Cubic MgNiAgIn from first principles

MgNiAgIn was modelled from MgIrAgIn (F-43m) by replacing Ir by Ni.

How was it computed?
We optimised the atoms and lattice with plane-wave r2SCAN in our DFT code, keeping the symmetry. For comparison we relaxed it with the hybrid HSE06 (our DFT code).

Computing times, on virtual CPUs of a shared Intel Xeon server
Method | k-points | One run
r2SCAN (our DFT code) | 10×10×10 | 52 s on 1 CPU
MS-B86bl (VASP) | 10×10×10 | not given
SCAN (GPAW) | 10×10×10 | not given
HSE06 (our DFT code) | 8×8×8 | 75 s on 4 CPUs
One run is the wall time to compute the 4-atom cell from scratch, at fixed geometry with those k-points, plus any analysis of its bands, orbitals and charges, which differs between methods.

The properties listed below are for a state with no moment on Ni. The plasma energy is the unscreened one, from the bands' slopes on the Fermi surface, which was sampled on a fine grid of its own, and not on the k-mesh. It is not the plasmon's energy, which is shifted by transitions between bands. Among metals that have been measured, Drude fits to optical data mostly come within 10% of such values for simple and noble metals. They are up to about 40% lower for transition metals and their compounds, and lower still for strongly correlated ones. The resistivity is only the part that phonons cause in a perfect, ordered crystal, by the Boltzmann equation with harmonic phonons and no thermal expansion. In tests, half of 74 compounds measured 1.1 to 2 times r2SCAN's value, or 1.2 to 2.1 times PBEsol's, in part from their defects. A quarter measured more, carbides often several times as much, and a few about a third less than was computed. HSE06 tends to make a metal's bands too wide and its moments too large, so a GGA is often nearer to measurement.

Where are the atoms?
The crystal is cubic (F-43m). Its primitive cell in JSON:
{"lattice_angstrom": [[0.0, 3.2074, 3.2074], [3.2074, 0.0, 3.2074], [3.2074, 3.2074, 0.0]], "species": ["Mg", "Ag", "In", "Ni"], "fractional": [[0.0, 0.0, 0.0], [0.25, 0.25, 0.25], [0.5, 0.5, 0.5], [0.75, 0.75, 0.75]]}

What does the calculation predict?
Property | r2SCAN | HSE06
Formation energy (eV/atom) | −0.117 | −0.172
Volume per atom (Å³) | 16.50 | 16.65
Resistivity from phonons at 300 K (mean over directions), in μΩ cm | 7.55 | n/a
Drude plasma energy (mean over directions), in eV | 7.11 | n/a

It has no band gap in r2SCAN. It has none in HSE06 either.

What is known of its stability?
At 0 K, r2SCAN finds no imaginary vibration in a supercell of 256 atoms.